Relaxed structures from a DFT study of Ge on Zr's site in ZrO2 (Pca21)

They can include metastable forms and reference structures, such as a clean host or a free molecule. Learned potentials proposed many of the starting structures, and made any amorphous part.

A periodic cell (GeO64Zr31), relaxed in r2SCAN:
96
Lattice="10.5722 0 0 5.2861 -10.1442 0 5.2861 0 -10.1948" pbc="T T T"
Zr 15.998 -8.952 -10.185
Zr 18.679 -6.326 -10.163
Zr 13.373 -6.238 -10.172
Zr 8.067 -1.203 -10.155
Ge 10.897 -8.836 -10.043
O 20.09 -9.858 -9.118
O 14.68 -9.968 -8.909
O 17.313 -5.257 -8.911
O 12.024 -5.233 -8.889
O 9.387 -4.883 -8.892
O 14.66 -4.862 -8.9
O 12.052 -0.152 -8.905
O 6.762 -0.112 -8.913
O 11.287 -7.935 -8.423
O 16.587 -7.927 -8.383
O 13.947 -7.249 -8.364
O 6.04 -2.841 -8.411
O 11.324 -2.846 -8.411
O 8.665 -2.192 -8.378
O 13.956 -2.122 -8.358
O 8.649 -7.231 -8.33
Zr 18.366 -8.929 -7.66
Zr 5.163 -1.135 -7.716
Zr 13.101 -8.943 -7.628
Zr 10.431 -6.234 -7.618
Zr 15.714 -6.241 -7.636
Zr 7.78 -3.891 -7.637
Zr 13.076 -3.844 -7.632
Zr 10.447 -1.179 -7.643
O 14.45 -9.959 -6.378
O 9.17 -9.947 -6.437
O 6.5 -5.249 -6.354
O 11.792 -5.228 -6.351
O 9.144 -4.89 -6.35
O 14.433 -4.877 -6.351
O 6.521 -0.18 -6.38
O 11.81 -0.182 -6.35
O 4.588 -2.174 -5.85
O 9.871 -2.199 -5.858
O 7.23 -7.954 -5.839
O 12.498 -7.933 -5.846
O 9.867 -7.264 -5.813
O 15.149 -7.275 -5.834
O 7.218 -2.882 -5.833
O 12.504 -2.859 -5.829
Zr 10.734 -8.97 -5.107
Zr 16.024 -8.966 -5.099
Zr 8.087 -6.264 -5.083
Zr 13.386 -6.251 -5.086
Zr 5.439 -3.866 -5.088
Zr 10.732 -3.867 -5.062
Zr 8.099 -1.189 -5.105
Zr 13.395 -1.17 -5.112
O 14.651 -9.965 -3.857
O 9.342 -9.955 -3.834
O 6.71 -5.265 -3.802
O 12.013 -5.264 -3.808
O 9.364 -4.918 -3.81
O 14.659 -4.908 -3.795
O 6.704 -0.205 -3.823
O 12.006 -0.21 -3.755
O 11.256 -7.956 -3.297
O 5.997 -7.944 -3.308
O 13.929 -7.281 -3.273
O 5.997 -2.881 -3.275
O 11.282 -2.895 -3.256
O 3.357 -2.228 -3.32
O 8.661 -2.247 -3.346
O 8.606 -7.274 -3.244
Zr 13.028 -8.976 -2.557
Zr 7.771 -3.893 -2.555
Zr 5.089 -1.197 -2.556
Zr 7.708 -8.948 -2.501
Zr 5.13 -6.299 -2.526
Zr 10.407 -6.27 -2.542
Zr 13.054 -3.905 -2.543
Zr 10.372 -1.161 -2.506
O 8.906 -0.033 -1.431
O 9.031 -10.017 -1.266
O 11.782 -5.268 -1.259
O 9.134 -4.901 -1.26
O 6.366 -0.175 -1.251
O 6.255 -10.13 -1.165
O 6.491 -5.286 -1.248
O 3.853 -4.995 -1.242
O 7.202 -2.885 -0.755
O 1.912 -2.84 -0.772
O 4.535 -2.246 -0.751
O 12.484 -7.959 -0.736
O 4.612 -7.483 -0.666
O 9.826 -7.288 -0.739
O 9.842 -2.243 -0.729
O 7.186 -7.963 -0.624
Zr 5.449 -3.897 -0.003
Zr 10.74 -3.896 -0.014
Zr 8.068 -1.192 -0.021

A periodic cell (GeO64Zr31, charge +2), relaxed in r2SCAN:
96
Lattice="10.5722 0 0 5.2861 -10.1442 0 5.2861 0 -10.1948" pbc="T T T"
Zr 16.036 -8.963 -10.176
Zr 13.383 -6.294 -10.19
Zr 18.662 -6.304 -10.155
Zr 10.76 -3.946 -10.189
Zr 13.338 -1.265 -10.136
Zr 8.197 -1.323 -10.048
Ge 10.812 -8.722 -9.898
O 6.716 -0.06 -9.151
O 20.029 -9.808 -9.006
O 14.725 -9.998 -8.887
O 12.013 -5.275 -8.904
O 17.284 -5.232 -8.91
O 14.649 -4.889 -8.923
O 9.356 -4.844 -8.888
O 12.066 -0.169 -8.861
O 6.094 -2.788 -8.47
O 16.611 -7.916 -8.436
O 13.964 -7.283 -8.403
O 11.352 -2.856 -8.416
O 13.985 -2.17 -8.387
O 11.302 -7.935 -8.311
O 8.628 -7.201 -8.302
O 8.712 -2.195 -8.279
Zr 13.134 -8.976 -7.667
Zr 5.154 -1.133 -7.724
Zr 18.378 -8.915 -7.623
Zr 10.402 -6.206 -7.62
Zr 15.723 -6.248 -7.644
Zr 7.761 -3.909 -7.616
Zr 13.079 -3.895 -7.637
Zr 10.507 -1.19 -7.574
O 6.549 -0.194 -6.476
O 9.176 -9.96 -6.403
O 14.465 -9.959 -6.369
O 11.819 -5.255 -6.367
O 6.505 -5.242 -6.36
O 14.447 -4.895 -6.359
O 9.164 -4.872 -6.349
O 11.822 -0.167 -6.267
O 15.166 -7.29 -5.85
O 12.513 -2.851 -5.868
O 4.596 -2.175 -5.875
O 12.54 -7.98 -5.836
O 7.228 -7.943 -5.819
O 9.873 -7.256 -5.822
O 7.218 -2.884 -5.827
O 9.9 -2.183 -5.781
Zr 10.74 -8.972 -5.166
Zr 13.405 -6.276 -5.105
Zr 8.092 -6.249 -5.104
Zr 5.44 -3.857 -5.075
Zr 10.759 -3.906 -5.106
Zr 8.095 -1.182 -5.14
Zr 13.409 -1.182 -5.078
Zr 16.022 -8.944 -5.043
O 6.688 -0.207 -3.867
O 14.631 -9.986 -3.822
O 9.367 -9.937 -3.821
O 6.721 -5.269 -3.804
O 12.037 -5.289 -3.812
O 9.384 -4.901 -3.807
O 14.675 -4.929 -3.799
O 12.031 -0.229 -3.6
O 6.054 -7.918 -3.297
O 11.28 -7.942 -3.343
O 13.976 -7.303 -3.276
O 8.658 -7.25 -3.29
O 6.015 -2.889 -3.254
O 11.326 -2.933 -3.319
O 3.412 -2.26 -3.348
O 8.645 -2.244 -3.333
Zr 12.97 -8.927 -2.638
Zr 7.771 -3.93 -2.554
Zr 13.094 -3.922 -2.558
Zr 10.344 -1.332 -2.631
Zr 5.098 -1.207 -2.553
Zr 7.818 -8.873 -2.539
Zr 5.143 -6.293 -2.52
Zr 10.439 -6.243 -2.55
O 8.973 -10.097 -1.261
O 14.29 -10.037 -1.3
O 15.741 -9.797 -1.26
O 6.53 -5.325 -1.254
O 11.788 -5.225 -1.255
O 9.151 -4.933 -1.258
O 6.481 -0.187 -1.266
O 3.859 -4.962 -1.244
O 1.873 -2.739 -0.856
O 12.464 -7.92 -0.804
O 9.764 -7.382 -0.817
O 9.827 -2.21 -0.774
O 7.231 -2.921 -0.733
O 4.593 -2.267 -0.729
O 7.105 -8.107 -0.648
O 4.613 -7.318 -0.511
Zr 10.739 -3.879 -0.012

A periodic cell (GeO64Zr31, charge -2), relaxed in r2SCAN:
96
Lattice="10.5722 0 0 5.2861 -10.1442 0 5.2861 0 -10.1948" pbc="T T T"
Zr 16.033 -3.889 -10.189
Ge 10.754 -8.734 -10.136
O 14.63 -9.95 -8.932
O 19.809 -10.005 -8.862
O 11.996 -5.259 -8.923
O 17.283 -5.273 -8.906
O 9.35 -4.864 -8.92
O 14.649 -4.896 -8.914
O 11.947 -0.207 -8.941
O 6.76 -0.266 -8.845
O 16.574 -7.964 -8.361
O 13.942 -7.275 -8.383
O 8.644 -7.247 -8.357
O 11.291 -2.89 -8.371
O 8.661 -2.209 -8.353
O 13.942 -2.244 -8.379
O 11.315 -7.92 -8.279
O 5.988 -2.898 -8.349
Zr 13.036 -8.978 -7.663
Zr 18.35 -8.983 -7.686
Zr 15.701 -6.263 -7.654
Zr 7.761 -3.881 -7.657
Zr 13.06 -3.897 -7.65
Zr 10.401 -1.185 -7.681
Zr 5.124 -1.143 -7.69
Zr 10.399 -6.237 -7.645
O 14.446 -9.96 -6.39
O 6.5 -5.261 -6.361
O 11.789 -5.261 -6.357
O 9.143 -4.876 -6.362
O 14.434 -4.888 -6.369
O 11.81 -0.197 -6.408
O 9.163 -9.934 -6.346
O 6.5 -0.182 -6.345
O 7.236 -7.955 -5.827
O 12.535 -7.973 -5.772
O 15.157 -7.257 -5.823
O 9.883 -7.242 -5.802
O 7.23 -2.882 -5.817
O 12.52 -2.887 -5.811
O 4.587 -2.183 -5.829
O 9.884 -2.184 -5.83
Zr 10.737 -8.953 -5.095
Zr 16.038 -8.969 -5.132
Zr 8.096 -6.267 -5.093
Zr 13.387 -6.259 -5.089
Zr 5.45 -3.878 -5.106
Zr 10.739 -3.873 -5.087
Zr 8.106 -1.181 -5.106
Zr 13.392 -1.178 -5.112
O 14.653 -9.94 -3.857
O 11.992 -0.161 -3.888
O 9.359 -9.965 -3.814
O 12.007 -5.256 -3.815
O 6.732 -5.243 -3.82
O 9.369 -4.889 -3.82
O 14.654 -4.885 -3.824
O 6.72 -0.196 -3.816
O 11.275 -7.961 -3.257
O 5.994 -7.945 -3.295
O 8.652 -7.269 -3.282
O 13.924 -7.248 -3.251
O 5.993 -2.875 -3.277
O 11.277 -2.878 -3.258
O 3.352 -2.187 -3.279
O 8.654 -2.214 -3.324
Zr 13.065 -8.976 -2.553
Zr 10.412 -6.259 -2.555
Zr 7.777 -3.873 -2.556
Zr 7.745 -8.986 -2.541
Zr 5.136 -6.257 -2.537
Zr 13.05 -3.872 -2.544
Zr 5.131 -1.172 -2.546
Zr 10.421 -1.142 -2.517
O 14.311 -10.11 -1.388
O 1.407 -0.376 -1.402
O 9.189 -9.906 -1.27
O 11.8 -5.272 -1.274
O 6.514 -5.225 -1.28
O 9.152 -4.875 -1.277
O 3.867 -4.82 -1.283
O 6.469 -0.169 -1.274
O 7.276 -7.905 -0.784
O 12.544 -7.971 -0.705
O 9.906 -7.223 -0.71
O 4.6 -7.101 -0.697
O 1.965 -2.941 -0.667
O 7.217 -2.866 -0.739
O 4.582 -2.165 -0.722
O 9.885 -2.209 -0.715
Zr 10.731 -8.954 -0.014
Zr 8.098 -6.253 -0.012
Zr 13.394 -6.246 -0.014
Zr 5.447 -3.874 -0.016
Zr 2.782 -1.153 -0.023
Zr 8.1 -1.161 -0.003

A periodic cell (GeO64Zr31, charge -1, atomic moments summing to 0.8 μB), relaxed in r2SCAN:
96
Lattice="10.5722 0 0 5.2861 -10.1442 0 5.2861 0 -10.1948" pbc="T T T"
Zr 13.373 -6.253 -10.189
Zr 18.66 -6.275 -10.18
Ge 10.822 -8.702 -10.037
O 14.636 -9.956 -8.93
O 19.9 -9.908 -8.947
O 11.996 -5.252 -8.907
O 17.28 -5.265 -8.903
O 9.35 -4.86 -8.907
O 14.637 -4.889 -8.911
O 6.726 -0.178 -8.905
O 11.98 -0.192 -8.938
O 16.566 -7.953 -8.37
O 11.276 -7.921 -8.364
O 13.922 -7.264 -8.363
O 5.99 -2.874 -8.367
O 11.287 -2.881 -8.381
O 8.636 -2.184 -8.352
O 13.93 -2.177 -8.366
O 8.626 -7.225 -8.329
Zr 13.062 -8.977 -7.654
Zr 18.348 -8.967 -7.684
Zr 10.409 -1.184 -7.674
Zr 5.126 -1.133 -7.706
Zr 15.697 -6.258 -7.641
Zr 10.389 -6.211 -7.626
Zr 7.754 -3.874 -7.648
Zr 13.058 -3.872 -7.646
O 14.443 -9.958 -6.389
O 9.159 -9.941 -6.381
O 6.49 -5.257 -6.356
O 11.779 -5.244 -6.354
O 9.133 -4.877 -6.353
O 14.421 -4.885 -6.36
O 6.505 -0.182 -6.372
O 11.804 -0.19 -6.401
O 7.228 -7.957 -5.825
O 12.508 -7.952 -5.823
O 9.871 -7.25 -5.804
O 15.148 -7.261 -5.816
O 7.221 -2.886 -5.814
O 12.509 -2.88 -5.818
O 4.586 -2.181 -5.838
O 9.877 -2.186 -5.836
Zr 10.734 -8.962 -5.102
Zr 16.032 -8.971 -5.123
Zr 8.083 -6.27 -5.085
Zr 13.378 -6.257 -5.086
Zr 5.439 -3.877 -5.098
Zr 10.732 -3.87 -5.07
Zr 8.103 -1.19 -5.106
Zr 13.391 -1.18 -5.12
O 14.647 -9.953 -3.859
O 11.992 -0.176 -3.871
O 9.347 -9.965 -3.825
O 6.713 -5.263 -3.807
O 12.005 -5.261 -3.808
O 9.361 -4.906 -3.812
O 14.653 -4.898 -3.809
O 6.711 -0.2 -3.827
O 5.989 -7.963 -3.274
O 11.27 -7.964 -3.275
O 8.621 -7.277 -3.25
O 13.925 -7.264 -3.251
O 5.99 -2.887 -3.271
O 3.348 -2.203 -3.289
O 8.65 -2.227 -3.324
O 11.28 -2.89 -3.248
Zr 13.062 -8.986 -2.556
Zr 7.772 -3.884 -2.551
Zr 5.117 -1.186 -2.556
Zr 7.73 -9.005 -2.531
Zr 5.133 -6.278 -2.535
Zr 10.402 -6.274 -2.547
Zr 13.052 -3.891 -2.534
Zr 10.414 -1.149 -2.517
O 14.32 -10.095 -1.385
O 1.342 -0.332 -1.357
O 9.17 -9.937 -1.272
O 6.506 -5.267 -1.262
O 11.783 -5.285 -1.265
O 3.862 -4.914 -1.263
O 9.139 -4.891 -1.266
O 6.462 -0.184 -1.278
O 7.195 -7.983 -0.675
O 12.517 -7.97 -0.715
O 9.851 -7.259 -0.715
O 1.962 -2.942 -0.68
O 7.215 -2.877 -0.736
O 4.563 -2.197 -0.737
O 9.871 -2.218 -0.718
O 4.609 -7.242 -0.635
Zr 10.728 -8.965 -0.014
Zr 5.448 -3.884 -0.013
Zr 10.74 -3.896 -0.001
Zr 2.773 -1.164 -0.025
Zr 8.103 -1.16 -0.021

A periodic cell (GeO64Zr31, charge +1, atomic moments summing to 0.9 μB), relaxed in r2SCAN:
96
Lattice="10.5722 0 0 5.2861 -10.1442 0 5.2861 0 -10.1948" pbc="T T T"
Zr 16.008 -8.956 -10.177
Zr 13.385 -6.197 -10.161
Zr 8.087 -1.218 -10.161
Zr 18.633 -6.252 -10.123
Ge 10.947 -8.985 -9.96
O 20.1 -9.895 -9.101
O 14.695 -9.967 -8.909
O 12.023 -5.234 -8.887
O 17.306 -5.232 -8.898
O 9.384 -4.885 -8.899
O 14.655 -4.864 -8.901
O 6.775 -0.109 -8.912
O 12.06 -0.14 -8.908
O 11.279 -7.959 -8.415
O 16.598 -7.908 -8.398
O 13.94 -7.25 -8.376
O 6.044 -2.832 -8.413
O 11.322 -2.844 -8.422
O 8.666 -2.187 -8.379
O 13.953 -2.131 -8.359
O 8.657 -7.229 -8.346
Zr 18.372 -8.921 -7.66
Zr 5.156 -1.158 -7.684
Zr 13.116 -8.933 -7.607
Zr 10.434 -6.243 -7.616
Zr 15.707 -6.244 -7.626
Zr 7.787 -3.874 -7.618
Zr 13.066 -3.842 -7.623
Zr 10.453 -1.182 -7.639
O 14.457 -9.959 -6.374
O 9.167 -9.946 -6.43
O 6.497 -5.245 -6.356
O 9.145 -4.894 -6.353
O 14.425 -4.877 -6.35
O 6.524 -0.18 -6.379
O 11.81 -0.177 -6.351
O 11.787 -5.231 -6.345
O 7.22 -7.949 -5.85
O 9.865 -2.203 -5.863
O 12.493 -7.933 -5.84
O 9.863 -7.266 -5.814
O 15.137 -7.275 -5.839
O 7.214 -2.876 -5.831
O 12.494 -2.855 -5.831
O 4.577 -2.173 -5.848
Zr 10.729 -8.972 -5.105
Zr 16.021 -8.966 -5.102
Zr 8.086 -6.267 -5.089
Zr 13.375 -6.246 -5.084
Zr 5.437 -3.86 -5.101
Zr 10.726 -3.868 -5.06
Zr 8.102 -1.186 -5.109
Zr 13.386 -1.17 -5.111
O 14.643 -9.959 -3.855
O 9.33 -9.95 -3.828
O 6.703 -5.259 -3.814
O 12.006 -5.266 -3.799
O 9.358 -4.921 -3.81
O 14.653 -4.893 -3.808
O 6.699 -0.208 -3.826
O 11.999 -0.21 -3.758
O 11.267 -7.956 -3.292
O 6.01 -7.936 -3.322
O 13.953 -7.274 -3.267
O 5.994 -2.878 -3.279
O 11.281 -2.896 -3.251
O 3.353 -2.228 -3.319
O 8.662 -2.244 -3.346
O 8.605 -7.277 -3.246
Zr 13.042 -8.979 -2.578
Zr 5.151 -6.264 -2.6
Zr 7.769 -3.887 -2.564
Zr 5.087 -1.194 -2.56
Zr 7.709 -8.959 -2.526
Zr 10.402 -6.276 -2.545
Zr 13.048 -3.903 -2.543
Zr 10.368 -1.16 -2.51
O 8.912 -0.027 -1.422
O 9.019 -9.998 -1.254
O 6.483 -5.305 -1.252
O 9.133 -4.89 -1.259
O 6.37 -0.159 -1.257
O 11.769 -5.27 -1.243
O 3.863 -5.039 -1.247
O 0.989 -0.016 -1.153
O 1.919 -2.856 -0.766
O 7.201 -2.89 -0.762
O 4.538 -2.251 -0.762
O 12.578 -7.939 -0.732
O 4.692 -7.626 -0.674
O 9.805 -7.305 -0.738
O 9.841 -2.234 -0.732
O 7.098 -7.929 -0.621
Zr 5.455 -3.901 -0.004
Zr 10.731 -3.881 -0.01
Zr 8.065 -1.195 -0.02

A periodic cell (GeO64Zr31, charge +2), relaxed in r2SCAN:
96
Lattice="10.5722 0 0 5.2861 -10.1442 0 5.2861 0 -10.1948" pbc="T T T"
Zr 13.421 -6.164 -10.075
Zr 8.104 -1.203 -10.133
O 11.824 -8.016 -9.585
O 20.085 -9.842 -9.064
O 14.706 -9.976 -8.92
O 17.284 -5.255 -8.931
O 11.976 -5.235 -8.866
O 14.617 -4.868 -8.935
O 9.336 -4.84 -8.935
O 12.074 -0.135 -8.922
O 6.81 -0.327 -8.816
O 16.607 -7.915 -8.426
O 8.695 -7.24 -8.423
O 6.005 -2.91 -8.383
O 11.339 -2.839 -8.442
O 8.705 -2.215 -8.369
O 13.955 -2.118 -8.378
O 13.981 -7.244 -8.334
O 11.387 -7.915 -8.174
Zr 13.135 -9.021 -7.666
Zr 18.374 -8.909 -7.658
Zr 7.758 -3.868 -7.65
Zr 5.208 -1.147 -7.7
Zr 15.726 -6.252 -7.629
Zr 10.362 -6.113 -7.62
Zr 13.068 -3.832 -7.627
Zr 10.467 -1.196 -7.632
O 9.197 -9.949 -6.46
O 14.469 -9.96 -6.366
O 6.525 -5.252 -6.363
O 11.793 -5.22 -6.351
O 9.158 -4.862 -6.363
O 14.448 -4.875 -6.382
O 6.542 -0.185 -6.35
O 11.824 -0.165 -6.371
O 9.862 -7.261 -5.887
O 4.605 -2.184 -5.859
O 7.235 -7.956 -5.841
O 12.533 -7.968 -5.819
O 15.187 -7.258 -5.817
O 7.234 -2.878 -5.82
O 12.503 -2.858 -5.85
O 9.89 -2.185 -5.82
Zr 13.427 -1.188 -5.172
Zr 16.023 -8.963 -5.098
Zr 10.769 -8.941 -5.145
Zr 8.091 -6.258 -5.106
Zr 13.379 -6.255 -5.125
Zr 5.451 -3.876 -5.107
Zr 10.744 -3.873 -5.066
Zr 8.107 -1.186 -5.097
O 9.355 -9.961 -3.874
O 14.664 -9.972 -3.814
O 6.713 -5.273 -3.818
O 12.013 -5.266 -3.809
O 9.365 -4.919 -3.812
O 14.648 -4.891 -3.832
O 6.713 -0.197 -3.815
O 12.022 -0.248 -3.813
O 6.064 -7.964 -3.263
O 11.258 -7.949 -3.305
O 8.636 -7.291 -3.313
O 13.943 -7.289 -3.335
O 6.019 -2.904 -3.258
O 11.291 -2.891 -3.262
O 3.375 -2.218 -3.338
O 8.677 -2.216 -3.271
Zr 7.835 -9.038 -2.694
Zr 13.012 -8.939 -2.595
Zr 5.123 -6.284 -2.607
Zr 7.782 -3.921 -2.566
Zr 13.075 -3.893 -2.569
Zr 5.115 -1.22 -2.566
Zr 10.408 -1.197 -2.55
Zr 10.398 -6.266 -2.542
O 9.046 -10.005 -1.294
O 14.333 -9.982 -1.295
O 11.78 -5.253 -1.265
O 3.879 -4.969 -1.28
O 9.175 -4.88 -1.252
O 6.443 -0.198 -1.262
O 6.36 -9.943 -1.23
O 6.545 -5.412 -1.238
O 12.395 -7.895 -0.8
O 4.507 -7.445 -0.836
O 9.584 -7.395 -0.789
O 1.911 -2.808 -0.788
O 4.578 -2.241 -0.757
O 7.241 -2.945 -0.741
O 9.886 -2.143 -0.717
Ge 5.094 -9.041 -0.257
Zr 10.731 -8.966 -0.012
Zr 13.353 -6.267 -0.007
Zr 5.456 -3.914 -0.032
Zr 10.755 -3.861 -0.027
Zr 8.051 -1.236 -0.005

A periodic cell (GeO64Zr31, charge +2), relaxed in r2SCAN:
96
Lattice="10.5722 0 0 5.2861 -10.1442 0 5.2861 0 -10.1948" pbc="T T T"
Zr 16.006 -8.939 -10.192
Zr 13.408 -6.111 -10.154
Zr 10.718 -3.906 -10.193
Zr 15.995 -3.839 -10.19
Zr 8.115 -1.215 -10.182
Zr 18.505 -6.208 -10.099
Ge 10.907 -9.214 -9.84
O 20.05 -9.963 -9.029
O 14.69 -9.956 -8.915
O 11.977 -5.254 -8.889
O 17.256 -5.207 -8.871
O 9.335 -4.88 -8.898
O 14.624 -4.849 -8.897
O 6.771 -0.191 -8.858
O 12.048 -0.129 -8.898
O 16.616 -7.857 -8.455
O 8.723 -7.306 -8.497
O 11.312 -8.026 -8.432
O 13.934 -7.254 -8.411
O 6.006 -2.862 -8.363
O 11.294 -2.854 -8.417
O 8.655 -2.178 -8.379
O 13.921 -2.15 -8.34
Zr 18.359 -8.921 -7.652
Zr 13.12 -8.924 -7.589
Zr 10.415 -6.262 -7.649
Zr 15.68 -6.238 -7.614
Zr 7.785 -3.852 -7.605
Zr 13.03 -3.849 -7.613
Zr 5.132 -1.226 -7.59
Zr 10.438 -1.182 -7.635
O 9.132 -9.965 -6.407
O 14.442 -9.971 -6.364
O 6.486 -5.244 -6.35
O 9.136 -4.914 -6.364
O 11.764 -5.247 -6.341
O 14.408 -4.882 -6.344
O 6.506 -0.172 -6.346
O 11.788 -0.179 -6.342
O 17.764 -7.924 -5.914
O 9.829 -7.3 -5.895
O 15.107 -7.288 -5.863
O 9.842 -2.217 -5.856
O 12.486 -7.924 -5.841
O 7.198 -2.863 -5.823
O 12.477 -2.864 -5.823
O 4.553 -2.184 -5.805
Zr 10.721 -8.962 -5.105
Zr 16.011 -8.958 -5.106
Zr 8.082 -6.27 -5.112
Zr 13.359 -6.244 -5.069
Zr 5.437 -3.877 -5.094
Zr 10.717 -3.873 -5.058
Zr 8.091 -1.177 -5.088
Zr 13.354 -1.178 -5.096
O 9.327 -9.955 -3.831
O 14.643 -9.953 -3.839
O 12.007 -5.258 -3.78
O 6.705 -5.25 -3.82
O 9.344 -4.912 -3.812
O 14.648 -4.877 -3.801
O 6.692 -0.199 -3.81
O 11.985 -0.208 -3.751
O 6.062 -7.913 -3.393
O 11.281 -7.928 -3.312
O 8.645 -7.301 -3.326
O 13.999 -7.288 -3.253
O 5.996 -2.874 -3.282
O 3.336 -2.211 -3.284
O 8.664 -2.205 -3.303
O 11.281 -2.885 -3.231
Zr 7.753 -8.977 -2.598
Zr 13.041 -8.971 -2.566
Zr 10.388 -6.265 -2.555
Zr 5.193 -6.237 -2.641
Zr 7.76 -3.859 -2.557
Zr 5.1 -1.19 -2.565
Zr 13.044 -3.894 -2.522
Zr 10.363 -1.147 -2.499
O 14.268 -10.069 -1.351
O 9.048 -9.975 -1.267
O 6.495 -5.239 -1.273
O 9.141 -4.847 -1.258
O 11.723 -5.253 -1.228
O 3.86 -5.157 -1.236
O 6.394 -0.165 -1.246
O 1.09 -0.049 -1.096
O 12.551 -7.913 -0.76
O 7.027 -7.765 -0.83
O 5.515 -7.687 -0.76
O 9.702 -7.321 -0.781
O 4.526 -2.268 -0.779
O 1.929 -2.886 -0.72
O 7.197 -2.876 -0.742
O 9.845 -2.186 -0.712
Zr 8.047 -1.186 -0.017
